Relaxed structures: ZrTiO4

In ZrTiO4, one Ti atom in 8 was replaced by Al, V or Nb. All runs used one cell of 48 atoms, in which the atoms and the lattice relaxed.

V substituting for Ti in ZrTiO4 (Pmma), 1 in 8, spin-polarized, relaxed in PBEsol:
{"group": "Fmm2", "cell": {"a": 7.788, "b": 15.462, "c": 20.242}, "sites": [["O", "4a", 0, 0, 0.0292], ["O", "4a", 0, 0, 0.3357], ["O", "4a", 0, 0, 0.5289], ["O", "4a", 0, 0, 0.8373], ["O", "8b", 0.25, 0.25, 0.2215], ["O", "8b", 0.25, 0.25, 0.4148], ["O", "8c", 0, 0.1197, 0.948], ["O", "8c", 0, 0.1219, 0.164], ["O", "8c", 0, 0.1246, 0.6639], ["O", "8c", 0, 0.1259, 0.4492], ["O", "8c", 0, 0.2485, 0.027], ["O", "8c", 0, 0.2498, 0.8351], ["O", "8d", 0.2461, 0, 0.7221], ["O", "8d", 0.2491, 0, 0.4156], ["O", "16e", 0.2496, 0.1274, 0.5858], ["O", "16e", 0.2498, 0.125, 0.3007], ["Ti", "4a", 0, 0, 0.4315], ["Ti", "8b", 0.25, 0.25, 0.3193], ["Ti", "8c", 0, 0.2488, 0.4303], ["Ti", "8d", 0.2487, 0, 0.3203], ["V", "4a", 0, 0, 0.9293], ["Zr", "8c", 0, 0.1235, 0.0567], ["Zr", "8c", 0, 0.1261, 0.5565], ["Zr", "16e", 0.2498, 0.1248, 0.6934]]}

Nb substituting for Ti in ZrTiO4 (Pmma), 1 in 8, spin-polarized, relaxed in PBEsol:
{"group": "Fmm2", "cell": {"a": 7.811, "b": 15.569, "c": 20.279}, "sites": [["Nb", "4a", 0, 0, 0.9301], ["O", "4a", 0, 0, 0.0312], ["O", "4a", 0, 0, 0.3347], ["O", "4a", 0, 0, 0.5284], ["O", "4a", 0, 0, 0.8336], ["O", "8b", 0.25, 0.25, 0.2213], ["O", "8b", 0.25, 0.25, 0.415], ["O", "8c", 0, 0.1241, 0.6645], ["O", "8c", 0, 0.1241, 0.9511], ["O", "8c", 0, 0.1247, 0.4497], ["O", "8c", 0, 0.1272, 0.1645], ["O", "8c", 0, 0.2494, 0.529], ["O", "8c", 0, 0.2497, 0.3356], ["O", "8d", 0.2447, 0, 0.2203], ["O", "8d", 0.2488, 0, 0.414], ["O", "16e", 0.2497, 0.1251, 0.586], ["O", "16e", 0.2499, 0.1247, 0.7998], ["Ti", "4a", 0, 0, 0.4309], ["Ti", "8b", 0.25, 0.25, 0.3197], ["Ti", "8c", 0, 0.2461, 0.4303], ["Ti", "8d", 0.2447, 0, 0.3163], ["Zr", "8c", 0, 0.1249, 0.5571], ["Zr", "8c", 0, 0.1267, 0.0581], ["Zr", "16e", 0.2498, 0.1258, 0.6937]]}
